Crystal record: Zn3MoN4 (I-42m)

This crystal was derived from Zn3WN4 (I-42m) by replacing W by Mo.

How was it computed?
HSE06: hybrid DFT (our DFT code), gave the structure
r2SCAN: meta-GGA DFT (our DFT code), relaxed for itself
PET-OMat-S: machine-learned potential, relaxed for itself

Computing times, on virtual CPUs of a shared AMD EPYC server
Method | k-points | One run
HSE06 (our DFT code) | 7×7×7 | 95 s on 4 CPUs
r2SCAN (our DFT code) | 7×7×7 | 42 s on 1 CPU
HISS (our DFT code) | 4×4×4 | 60 s on 1 CPU
PET-OMat-S | n/a | under 1 s on 1 CPU
One run is the wall time to compute the 8-atom cell from scratch, at fixed geometry with those k-points, plus any analysis of its bands, orbitals and charges, which differs between methods. Semilocal runs correct the energies, forces and stresses of HISS (our DFT code) for a coarse k-mesh, and a single run's time leaves them out.

Where are the atoms?
The crystal is tetragonal (I-42m). Its primitive cell in JSON:
{"lattice_angstrom": [[-2.3099, 2.3099, 4.554], [2.3099, -2.3099, 4.554], [2.3099, 2.3099, -4.554]], "species": ["N", "N", "N", "N", "Zn", "Zn", "Zn", "Mo"], "fractional": [[0.1512, 0.6139, 0.0], [0.3861, 0.3861, 0.5373], [0.6139, 0.1512, 0.0], [0.8488, 0.8488, 0.4627], [0.0, 0.0, 0.0], [0.25, 0.75, 0.5], [0.75, 0.25, 0.5], [0.5, 0.5, 0.0]]}

Zn has 4 N at 2.03 to 2.06 Å; Mo has 4 N at 1.85 Å.

What does the calculation predict?
Band gap (eV): HSE06 gives 2.88, r2SCAN gives 1.93
Formation energy (eV/atom): HSE06 gives −0.210, r2SCAN gives −0.343, PET-OMat-S gives −0.265
Volume per atom (Å³): HSE06 gives 12.15, r2SCAN gives 12.05, PET-OMat-S gives 12.43
Bulk modulus (GPa): PET-OMat-S gives 136
Shear modulus (GPa): PET-OMat-S gives 62
Debye temperature from elasticity (K): PET-OMat-S gives 468

In HSE06 the gap is indirect. Local-orbital LDA in the program SIESTA disagrees on the formation energy, giving −0.633 eV/atom.

What is known of its stability?
At 0 K, HSE06 finds no imaginary vibration at the zone centre.